Trigonal NaCuInGaO4 from first principles

This crystal was built from Cu2InAlO4 (P-3m1; itself made from CuInO2 by substitution) by replacing Al by Ga, then replacing 50% of the Cu by Li in an ordered pattern, then replacing Li by Na.

Method
The geometry is from PBE (420 eV cutoff) under symmetry constraints. Values from the machine-learned potential SevenNet-0 follow a separate relaxation.

Computing times, on virtual CPUs of a shared Intel Xeon (Granite Rapids) server
Method | k-points | One run
PBE | 14×14×4 | 1.8 min on 1 CPU
r2SCAN | 14×14×4 | 3.6 min on 2 CPUs
SevenNet-0 | n/a | under 1 s on 1 CPU
One run is the wall time to compute the 8-atom cell from scratch, at fixed geometry with those k-points, plus any analysis of its bands, orbitals and charges, which differs between methods.

A machine-learned potential finds that this structure, once disturbed, distorts and gains at least 126 meV per atom. The density of states is a broadened average over interpolated bands, and can be 20% or more from the value at the Fermi level itself.

Properties
Formation energy (eV/atom): PBE gives −1.285, SevenNet-0 gives −1.339
Volume per atom (Å³): PBE gives 13.55, SevenNet-0 gives 13.53
Density of states at E_F (states/eV per atom): PBE gives 0.16

It has no band gap in PBE, and the states at the Fermi level are mainly Cu d.

Stability
At 0 K, SevenNet-0 finds it unstable, with imaginary vibration at the zone centre (down to 114i cm⁻¹).

Structure
The crystal is trigonal (P3m1). Its primitive cell in JSON:
{"lattice_angstrom": [[3.2002, 0.0, 0.0], [-1.6001, 2.7714, 0.0], [0.0, 0.0, 12.2256]], "species": ["O", "O", "O", "O", "Ga", "Na", "Cu", "In"], "fractional": [[0.3333, 0.6667, 0.1064], [0.6667, 0.3333, 0.5684], [0.3333, 0.6667, 0.409], [0.6667, 0.3333, 0.9161], [0.0, 0.0, 0.488], [0.6667, 0.3333, 0.7428], [0.3333, 0.6667, 0.2576], [0.0, 0.0, 0.0118]]}